Relaxed structures: NbW3Se8

In NbW3Se8, a fraction x of the W atoms was replaced by Mo. Every composition used one cell of 12 atoms with 3 of these sites, and the atoms and the lattice relaxed.

NbMoW2Se8 (Pmm2), relaxed in r2SCAN+D3(BJ):
{"group": "Pmm2", "cell": {"a": 3.34, "b": 12.906, "c": 5.788}, "sites": [["Mo", "1a", 0, 0, 0.3389], ["Nb", "1c", 0.5, 0, 0.8271], ["Se", "2g", 0, 0.1314, 0.6633], ["Se", "2g", 0, 0.3724, 0.3334], ["Se", "2h", 0.5, 0.1272, 0.1703], ["Se", "2h", 0.5, 0.3724, 0.8334], ["W", "1b", 0, 0.5, 0.6666], ["W", "1d", 0.5, 0.5, 0.1667]]}

NbMoW2Se8 (Pmm2), relaxed in rVV10:
{"group": "Pmm2", "cell": {"a": 3.393, "b": 13.034, "c": 5.88}, "sites": [["Mo", "1a", 0, 0, 0.3366], ["Nb", "1c", 0.5, 0, 0.8289], ["Se", "2g", 0, 0.132, 0.663], ["Se", "2g", 0, 0.3711, 0.3336], ["Se", "2h", 0.5, 0.1289, 0.17], ["Se", "2h", 0.5, 0.3711, 0.8336], ["W", "1b", 0, 0.5, 0.6669], ["W", "1d", 0.5, 0.5, 0.167]]}

NbMo2WSe8 (Pmm2), relaxed in rVV10:
{"group": "Pmm2", "cell": {"a": 3.395, "b": 13.016, "c": 5.884}, "sites": [["Mo", "1a", 0, 0, 0.3365], ["Mo", "1b", 0, 0.5, 0.6683], ["Nb", "1c", 0.5, 0, 0.8285], ["Se", "2g", 0, 0.1322, 0.6628], ["Se", "2g", 0, 0.3714, 0.3337], ["Se", "2h", 0.5, 0.129, 0.1698], ["Se", "2h", 0.5, 0.3711, 0.8341], ["W", "1d", 0.5, 0.5, 0.1659]]}

NbMo3Se8 (Pmm2), relaxed in rVV10:
{"group": "Pmm2", "cell": {"a": 3.396, "b": 12.997, "c": 5.886}, "sites": [["Mo", "1a", 0, 0, 0.3367], ["Mo", "1b", 0, 0.5, 0.6671], ["Mo", "1d", 0.5, 0.5, 0.1672], ["Nb", "1c", 0.5, 0, 0.8284], ["Se", "2g", 0, 0.1324, 0.6628], ["Se", "2g", 0, 0.3714, 0.3339], ["Se", "2h", 0.5, 0.1291, 0.1698], ["Se", "2h", 0.5, 0.3714, 0.8339]]}
